Relaxed structures: In2Ge2O7

A uniaxial stress strained In2Ge2O7 along [111]. Positive strain is tensile. Indices refer to the conventional cell of the ordered crystal (Fd-3m). The atoms and the rest of the lattice relaxed, so that the only stress is the imposed one.

In2Ge2O7 (Fd-3m), -1.2% uniaxial strain along [111], relaxed in PBE (Quantum ESPRESSO):
{"group": "R-3m", "cell": {"a": 7.004, "c": 16.892}, "sites": [["Ge", "3b", 0, 0, 0.5], ["Ge", "9e", 0, 0.5, 0], ["In", "3a", 0, 0, 0], ["In", "9d", 0, 0.5, 0.5], ["O", "6c", 0, 0, 0.1257], ["O", "18h", 0.0607, 0.5303, 0.3604], ["O", "18h", 0.0618, 0.5309, 0.1098]]}

In2Ge2O7 (Fd-3m), +1.2% uniaxial strain along [111], relaxed in PBE (Quantum ESPRESSO):
{"group": "R-3m", "cell": {"a": 6.944, "c": 17.302}, "sites": [["Ge", "3a", 0, 0, 0], ["Ge", "9d", 0, 0.5, 0.5], ["In", "3b", 0, 0, 0.5], ["In", "9e", 0, 0.5, 0], ["O", "6c", 0, 0, 0.3758], ["O", "18h", 0.0593, 0.5297, 0.6099], ["O", "18h", 0.0607, 0.5304, 0.859]]}

In2Ge2O7 (Fd-3m), +2.4% uniaxial strain along [111], relaxed in PBE (Quantum ESPRESSO):
{"group": "R-3m", "cell": {"a": 6.916, "c": 17.507}, "sites": [["Ge", "3a", 0, 0, 0], ["Ge", "9d", 0, 0.5, 0.5], ["In", "3b", 0, 0, 0.5], ["In", "9e", 0, 0.5, 0], ["O", "6c", 0, 0, 0.3766], ["O", "18h", 0.0579, 0.529, 0.61], ["O", "18h", 0.0608, 0.5304, 0.8582]]}

In2Ge2O7 (Fd-3m), +2.4% uniaxial strain along [111], other dimensions held, relaxed in PBE (Quantum ESPRESSO):
{"group": "R-3m", "cell": {"a": 6.98, "c": 17.507}, "sites": [["Ge", "3a", 0, 0, 0], ["Ge", "9d", 0, 0.5, 0.5], ["In", "3b", 0, 0, 0.5], ["In", "9e", 0, 0.5, 0], ["O", "6c", 0, 0, 0.3761], ["O", "18h", 0.0588, 0.5294, 0.6099], ["O", "18h", 0.0611, 0.5305, 0.8584]]}
